Relaxed structures: GaAlN2

In GaAlN2, every N atom was replaced by P or As. Each began in the structure of GaAlN2, and the atoms and the lattice relaxed within its symmetry.

GaAlP2 (P3m1), relaxed in PBE (VASP):
{"group": "P3m1", "cell": {"a": 3.884, "c": 19.164}, "sites": [["Al", "1a", 0, 0, 0.6603], ["Al", "1b", "1/3", "2/3", 0.4939], ["Al", "1b", "1/3", "2/3", 0.8268], ["Ga", "1a", 0, 0, 0.3268], ["Ga", "1a", 0, 0, 0.9932], ["Ga", "1b", "1/3", "2/3", 0.1601], ["P", "1a", 0, 0, 0.202], ["P", "1a", 0, 0, 0.5355], ["P", "1a", 0, 0, 0.8682], ["P", "1b", "1/3", "2/3", 0.0352], ["P", "1b", "1/3", "2/3", 0.3691], ["P", "1b", "1/3", "2/3", 0.702]]}

GaAlAs2 (P3m1), relaxed in PBE (VASP):
{"group": "P3m1", "cell": {"a": 4.049, "c": 19.99}, "sites": [["Al", "1a", 0, 0, 0.6603], ["Al", "1b", "1/3", "2/3", 0.4942], ["Al", "1b", "1/3", "2/3", 0.8266], ["As", "1a", 0, 0, 0.2021], ["As", "1a", 0, 0, 0.5357], ["As", "1a", 0, 0, 0.8679], ["As", "1b", "1/3", "2/3", 0.0351], ["As", "1b", "1/3", "2/3", 0.3695], ["As", "1b", "1/3", "2/3", 0.7019], ["Ga", "1a", 0, 0, 0.3271], ["Ga", "1a", 0, 0, 0.9929], ["Ga", "1b", "1/3", "2/3", 0.1601]]}
